Relaxed structures: NbO2

Biaxial strain was applied to a sheet of NbO2 in its plane. Positive strain is tensile. Only the atoms relaxed in the strained cells.

A sheet of NbO2, relaxed in PBE (VASP):
3
Lattice="2.9756 0 0 -1.4878 2.5769 0 0 0 15.3461" pbc="T T F"
O 0 1.718 6.496
Nb 1.488 0.859 7.673
O 0 1.718 8.85

A sheet of NbO2, relaxed in optB88-vdW (Quantum ESPRESSO):
3
Lattice="2.9727 0 0 -1.4863 2.5744 0 0 0 15.3461" pbc="T T F"
O 0 1.716 6.493
Nb 1.486 0.858 7.673
O 0 1.716 8.853

A sheet of NbO2, relaxed in MS2 (GPAW):
3
Lattice="2.9498 0 0 -1.4749 2.5546 0 0 0 15.3461" pbc="T T F"
O 0 1.703 6.501
Nb 1.475 0.852 7.673
O 0 1.703 8.845

A sheet of NbO2, -0.5% biaxial strain in its plane, relaxed in PBE (VASP):
3
Lattice="2.9607 0 0 -1.4804 2.5641 0 0 0 15.3461" pbc="T T F"
O 0 1.709 6.493
Nb 1.48 0.855 7.673
O 0 1.709 8.853

A sheet of NbO2, -0.5% biaxial strain in its plane, relaxed in optB88-vdW (Quantum ESPRESSO):
3
Lattice="2.9578 0 0 -1.4789 2.5615 0 0 0 15.3461" pbc="T T F"
O 0 1.708 6.49
Nb 1.479 0.854 7.673
O 0 1.708 8.856

A sheet of NbO2, -0.5% biaxial strain in its plane, relaxed in MS2 (GPAW):
3
Lattice="2.935 0 0 -1.4675 2.5418 0 0 0 15.3461" pbc="T T F"
O 0 1.695 6.498
Nb 1.468 0.847 7.673
O 0 1.695 8.848

A sheet of NbO2, +0.5% biaxial strain in its plane, relaxed in PBE (VASP):
3
Lattice="2.9905 0 0 -1.4952 2.5898 0 0 0 15.3461" pbc="T T F"
O 0 1.727 6.499
Nb 1.495 0.863 7.673
O 0 1.727 8.847

A sheet of NbO2, +0.5% biaxial strain in its plane, relaxed in optB88-vdW (Quantum ESPRESSO):
3
Lattice="2.9875 0 0 -1.4938 2.5873 0 0 0 15.3461" pbc="T T F"
O 0 1.725 6.497
Nb 1.494 0.862 7.673
O 0 1.725 8.849

A sheet of NbO2, +0.5% biaxial strain in its plane, relaxed in MS2 (GPAW):
3
Lattice="2.9645 0 0 -1.4823 2.5673 0 0 0 15.3461" pbc="T T F"
O 0 1.712 6.504
Nb 1.482 0.856 7.673
O 0 1.712 8.842

A sheet of NbO2, +1% biaxial strain in its plane, relaxed in PBE (VASP):
3
Lattice="3.0054 0 0 -1.5027 2.6027 0 0 0 15.3461" pbc="T T F"
O 0 1.735 6.502
Nb 1.503 0.868 7.673
O 0 1.735 8.844

A sheet of NbO2, +1% biaxial strain in its plane, relaxed in optB88-vdW (Quantum ESPRESSO):
3
Lattice="3.0024 0 0 -1.5012 2.6002 0 0 0 15.3461" pbc="T T F"
O 0 1.733 6.5
Nb 1.501 0.867 7.673
O 0 1.733 8.846

A sheet of NbO2, +1% biaxial strain in its plane, relaxed in MS2 (GPAW):
3
Lattice="2.9793 0 0 -1.4896 2.5801 0 0 0 15.3461" pbc="T T F"
O 0 1.72 6.507
Nb 1.49 0.86 7.673
O 0 1.72 8.839
